Crystal record: LaAl2In3Te6 (Cm)

LaAl2In3Te6 was built from ScInTe2 (R3m) by replacing Sc by La, then replacing 66.7% of the La by Al in an ordered pattern.

We optimised the atoms and lattice with plane-wave PBEsol in our DFT code, keeping the symmetry. For comparison we relaxed it with the machine-learned potential PET-OMat-S and r2SCAN (VASP).

Computing times, on virtual CPUs of a shared AMD EPYC server
Method | k-points | One run
PBEsol (our DFT code) | 5×5×4 | 1.9 min on 1 CPU
r2SCAN (VASP) | 5×5×4 | not given
HSEsol (our DFT code) | 5×5×4 | 98 s on 8 CPUs
HSE06 (VASP) | 6×6×4 | not given
PET-OMat-S | n/a | under 1 s on 1 CPU
One run is the wall time to compute the 12-atom cell from scratch, at fixed geometry with those k-points, plus any analysis of its bands, orbitals and charges, which differs between methods. HSE06 (VASP) takes its exact exchange from every second k-point along each axis.

Formation energy (eV/atom): PBEsol gives −0.482, PET-OMat-S gives −0.515, r2SCAN gives −0.602
Volume per atom (Å³): PBEsol gives 29.78, PET-OMat-S gives 32.20, r2SCAN gives 31.80
Bulk modulus (GPa): PBEsol gives 37, PET-OMat-S gives 28
Shear modulus (GPa): PBEsol gives 15, PET-OMat-S gives 12
Debye temperature from elasticity (K): PBEsol gives 171, PET-OMat-S gives 154

It has no band gap in PBEsol. It has none in HSEsol or HSE06 either.

At 0 K, PBEsol finds no imaginary vibration at the zone centre. Its PBEsol energy of mixing from LaInTe2 and AlInTe2 in the R3m structure is +40 meV/atom.

The crystal is monoclinic (Cm). Its primitive cell in POSCAR format:
LaAl2In3Te6
1.0
0.0288 -0.0147 -7.4171
-6.409 -0.0144 3.7335
2.1532 7.5456 1.243
Al La In Te
2 1 3 6
Direct
0.0034 0.0069 0.0124
0.6735 0.3368 0.0124
0.3184 0.6517 0.9444
0.8214 0.8276 0.4905
0.1747 0.5081 0.4871
0.4942 0.1548 0.4905
0.2606 0.9922 0.7942
0.6589 0.5939 0.7942
0.8714 0.2047 0.7944
0.0605 0.7321 0.2195
0.3988 0.3938 0.2195
0.758 0.0913 0.2228

Al has 6 Te at 2.80 to 2.96 Å.